Relaxed structures: Bi15Sb

A second Sb atom was put on Bi sites at different distances from the first, in Sb-doped Bi. All runs used one cell of 16 atoms, in which the atoms and the lattice relaxed.

Bi15Sb (R3m), relaxed in r2SCAN (VASP):
{"group": "R3m", "cell": {"a": 9.048, "c": 24.66}, "sites": [["Bi", "3a", 0, 0, 0.1161], ["Bi", "3a", 0, 0, 0.3842], ["Bi", "3a", 0, 0, 0.616], ["Bi", "9b", 0.0004, 0.5002, 0.1164], ["Bi", "9b", 0.0004, 0.5002, 0.3844], ["Bi", "9b", 0.0056, 0.5028, 0.6148], ["Bi", "9b", 0.1671, 0.3341, 0.2171], ["Sb", "3a", 0, 0, 0.8852]]}

Bi15Sb (R3m), relaxed in PBEsol (VASP):
{"group": "R3m", "cell": {"a": 9.031, "c": 23.276}, "sites": [["Bi", "3a", 0, 0, 0.1181], ["Bi", "3a", 0, 0, 0.3821], ["Bi", "3a", 0, 0, 0.6181], ["Bi", "9b", 0.0002, 0.5001, 0.8818], ["Bi", "9b", 0.001, 0.5005, 0.3822], ["Bi", "9b", 0.0062, 0.5031, 0.617], ["Bi", "9b", 0.1667, 0.3335, 0.4521], ["Sb", "3a", 0, 0, 0.8824]]}

Bi7Sb (C2/m), close pair, relaxed in r2SCAN (VASP):
{"group": "C2/m", "cell": {"a": 15.625, "b": 9.027, "c": 9.71, "beta": 122.38}, "sites": [["Bi", "4i", 0.116, 0.5, 0.5993], ["Bi", "4i", 0.1161, 0, 0.0976], ["Bi", "4i", 0.1161, 0.5, 0.0993], ["Bi", "8j", 0.1331, 0.2465, 0.4041], ["Bi", "8j", 0.1338, 0.2506, 0.9014], ["Sb", "4i", 0.1107, 0, 0.5912]]}

Bi7Sb (started in C2/m), close pair, relaxed in PBEsol (VASP):
{"group": "Cm", "cell": {"a": 15.606, "b": 9.007, "c": 9.315, "beta": 123.85}, "sites": [["Bi", "2a", 0.1183, 0.5, 0.3549], ["Bi", "2a", 0.1183, 0, 0.8539], ["Bi", "2a", 0.1184, 0.5, 0.856], ["Bi", "2a", 0.3816, 0, 0.644], ["Bi", "2a", 0.3816, 0.5, 0.646], ["Bi", "2a", 0.3817, 0, 0.1451], ["Bi", "4b", 0.1314, 0.2452, 0.1484], ["Bi", "4b", 0.1318, 0.2506, 0.6442], ["Bi", "4b", 0.3682, 0.2494, 0.8558], ["Bi", "4b", 0.3686, 0.2548, 0.3517], ["Sb", "2a", 0.113, 0, 0.3497], ["Sb", "2a", 0.387, 0.5, 0.1503]]}

Bi7Sb (Pm), middle pair, relaxed in r2SCAN (VASP):
{"group": "Pm", "cell": {"a": 7.815, "b": 4.512, "c": 8.6, "beta": 107.68}, "sites": [["Bi", "1a", 0.3795, 0, 0.155], ["Bi", "1a", 0.6151, 0, 0.8463], ["Bi", "1a", 0.883, 0, 0.6497], ["Bi", "1b", 0.116, 0.5, 0.8462], ["Bi", "1b", 0.3827, 0.5, 0.6484], ["Bi", "1b", 0.6162, 0.5, 0.3502], ["Bi", "1b", 0.8913, 0.5, 0.1584], ["Sb", "1a", 0.1162, 0, 0.3458]]}

Bi7Sb (Pm), middle pair, relaxed in PBEsol (VASP):
{"group": "Pm", "cell": {"a": 7.802, "b": 4.502, "c": 8.164, "beta": 108.61}, "sites": [["Bi", "1a", 0.3764, 0, 0.1485], ["Bi", "1a", 0.6171, 0, 0.8533], ["Bi", "1a", 0.881, 0, 0.6431], ["Bi", "1b", 0.1186, 0.5, 0.8529], ["Bi", "1b", 0.3801, 0.5, 0.6415], ["Bi", "1b", 0.6187, 0.5, 0.3549], ["Bi", "1b", 0.8899, 0.5, 0.152], ["Sb", "1a", 0.1181, 0, 0.3537]]}

Bi7Sb (R-3m), far pair, relaxed in r2SCAN (VASP):
{"group": "R-3m", "cell": {"a": 9.026, "c": 24.591}, "sites": [["Bi", "6c", 0, 0, 0.366], ["Bi", "18h", 0.0002, 0.5001, 0.6338], ["Bi", "18h", 0.0062, 0.5031, 0.8653], ["Sb", "6c", 0, 0, 0.1351]]}

Bi7Sb (R-3m), far pair, relaxed in PBEsol (VASP):
{"group": "R-3m", "cell": {"a": 9.008, "c": 23.211}, "sites": [["Bi", "6c", 0, 0, 0.1319], ["Bi", "18h", 0.001, 0.5005, 0.1314], ["Bi", "18h", 0.0061, 0.5031, 0.3671], ["Sb", "6c", 0, 0, 0.3679]]}
